Crystal record: SnHf2SiO8 (P-1)

This crystal was built from SnGe3O8 (C2/m; itself made from GeO2 by substitution) by replacing Ge by Si, then replacing 66.7% of the Si by Hf in an ordered pattern.

Method
Structure relaxed by PBE in the program Quantum ESPRESSO. Also run on that structure: the hybrid HSE06 (VASP). Relaxed separately: the machine-learned potential SevenNet-l3i5.

Computing times, on virtual CPUs of a shared server
Method | k-points | One run
PBE (Quantum ESPRESSO) | 5×5×5 | 3.5 min on 8 CPUs
HSE06 (VASP) | 3×3×3 | not given
SevenNet-l3i5 | n/a | under 1 s on 1 CPU
One run is the wall time to compute the 12-atom cell from scratch, at fixed geometry with those k-points, plus any analysis of its bands, orbitals and charges, which differs between methods.

Structure
data_SnHf2SiO8
_symmetry_space_group_name_H-M 'P-1'
_symmetry_Int_Tables_number 2
_cell_length_a 4.734
_cell_length_b 5.565
_cell_length_c 5.59
_cell_angle_alpha 68.07
_cell_angle_beta 89.75
_cell_angle_gamma 89.4
loop_
_atom_site_label
_atom_site_fract_x
_atom_site_fract_y
_atom_site_fract_z
O1 0.3173 0.315 0.3707
O2 0.2293 0.8535 0.349
O3 0.6794 0.1243 0.1908
O4 0.1685 0.3617 0.8597
Si1 0.5 0 0.5
Hf1 0 0 0
Hf2 0.5 0.5 0
Sn1 0 0.5 0.5

Hf has 6 O at 2.04 to 2.13 Å; Si has 6 O at 1.81 to 1.89 Å; Sn has 6 O at 2.03 to 2.13 Å.

Properties
Method | Band gap (eV) | Formation energy (eV/atom) | Volume per atom (Å³) | Bulk modulus (GPa)
PBE | 2.82 | −2.665 | 11.38 | n/a
HSE06 | 4.52 | n/a | n/a | n/a
SevenNet-l3i5 | n/a | −2.731 | 11.39 | 206

In PBE the gap is direct; the valence edge is mainly O p.

Stability
At 0 K, SevenNet-l3i5 finds no imaginary vibration in a supercell of 24 atoms. Its PBE energy of mixing from SnSi3O8 and SnHf3O8 in the C2/m structure is +62 meV/atom.